Relaxed structures: CrGeTe2

Films of CrGeTe2 with (100) faces were cut to different thicknesses. Each has the bulk's composition, and bare surfaces. Indices refer to the conventional cell of the ordered crystal (Pnnm). The in-plane lattice was held at the bulk's, and all atoms relaxed.

CrGeTe2 (Pnnm), spin-polarized, relaxed in PBE (GPAW):
{"group": "Pnnm", "cell": {"a": 6.799, "b": 7.314, "c": 4.098}, "sites": [["Cr", "2a", 0, 0, 0], ["Ge", "2d", 0, 0.5, 0.5], ["Te", "4g", 0.2335, 0.1637, 0.5]]}

The (100) surface of CrGeTe2 (Pnnm), 6.8 Å film, spin-polarized, relaxed in PBE (GPAW):
8
Lattice="7.3139 0 0 0 4.0981 0 0 0 19.5783" pbc="T T F"
Te 0.88 0 6.622
Ge 5.754 0 7.834
Cr 1.534 2.049 8.312
Te 6.46 2.049 9.722
Te 2.803 0 9.856
Cr 5.191 0 11.266
Ge 2.097 2.049 11.745
Te 4.537 2.049 12.956

The (100) surface of CrGeTe2 (Pnnm), 10.2 Å film, spin-polarized, relaxed in PBE (GPAW):
12
Lattice="7.3139 0 0 0 4.0981 0 0 0 22.9789" pbc="T T F"
Te 1.303 0 6.674
Ge 6.164 0 7.847
Cr 2.047 2.049 8.336
Te 6.743 2.049 9.746
Te 3.263 0 9.815
Cr 5.485 0 11.489
Ge 1.828 2.049 11.489
Te 0.394 0 13.164
Te 4.228 2.049 13.233
Cr 1.61 2.049 14.643
Ge 4.807 0 15.132
Te 2.354 0 16.305

The (100) surface of CrGeTe2 (Pnnm), 13.6 Å film, spin-polarized, relaxed in PBE (GPAW):
16
Lattice="7.3139 0 0 0 4.0981 0 0 0 26.3795" pbc="T T F"
Te 1.006 0 6.704
Ge 5.881 0 7.917
Cr 1.748 2.049 8.36
Te 3.074 0 9.761
Te 6.51 2.049 9.813
Ge 1.733 2.049 11.44
Cr 5.264 0 11.553
Te 0.383 0 13.207
Te 4.04 2.049 13.172
Cr 1.607 2.049 14.827
Ge 5.39 0 14.94
Te 2.853 0 16.566
Te 6.731 2.049 16.618
Cr 5.405 0 18.019
Ge 2.224 2.049 18.463
Te 4.663 2.049 19.675
